Tetragonal Co6Cd2CN from first principles

This crystal was built from Mn6Zn2CN (P4/mmm) by replacing Zn by Hg, then replacing Hg by Cd, then replacing Mn by Co.

VASP relaxed the cell in PBE, with PBE PAW potentials (C, N, Co, Cd), a 520 eV cutoff, Gaussian smearing of 0.1 eV. That geometry also served for r2SCAN (VASP). A copy was also relaxed with the machine-learned potential SevenNet-0.

Computing times, on virtual CPUs of a shared server
Method | k-points | One run
PBE (VASP) | 8×8×4 | 3.2 min on 4 CPUs
r2SCAN (VASP) | 8×8×4 | 12 min on 6 CPUs
SevenNet-0 | n/a | under 1 s on 1 CPU
One run is the wall time to compute the 10-atom cell from scratch, at fixed geometry with those k-points, plus any analysis of its bands, orbitals and charges, which differs between methods.

The density of states is a broadened average over interpolated bands, and can be 20% or more from the value at the Fermi level itself. The formation energy's elemental references include diamond-cubic C. The spins were started parallel, and another order may lie lower.

Formation energy (eV/atom): PBE gives 0.067, SevenNet-0 gives −0.001
Spin moment per atom (μB): PBE gives 0.59, r2SCAN gives 0.92
Volume per atom (Å³): PBE gives 11.39, SevenNet-0 gives 11.10
Bulk modulus (GPa): SevenNet-0 gives 170
Density of states at E_F (states/eV per atom): PBE gives 1.03, r2SCAN gives 0.54

It has no band gap in PBE, and the states at the Fermi level are mainly Co d.

At 0 K, SevenNet-0 finds no imaginary vibration in a supercell of 40 atoms. In PBE it is unstable against its elements.

data_Co6Cd2CN
_symmetry_space_group_name_H-M 'P4/mmm'
_symmetry_Int_Tables_number 123
_cell_length_a 3.844
_cell_length_b 3.844
_cell_length_c 7.708
_cell_angle_alpha 90
_cell_angle_beta 90
_cell_angle_gamma 90
loop_
_atom_site_label
_atom_site_fract_x
_atom_site_fract_y
_atom_site_fract_z
C1 0 0 0.5
N1 0 0 0
Co1 0 0 0.25
Co2 0 0.5 0
Co3 0 0.5 0.5
Cd1 0.5 0.5 0.2517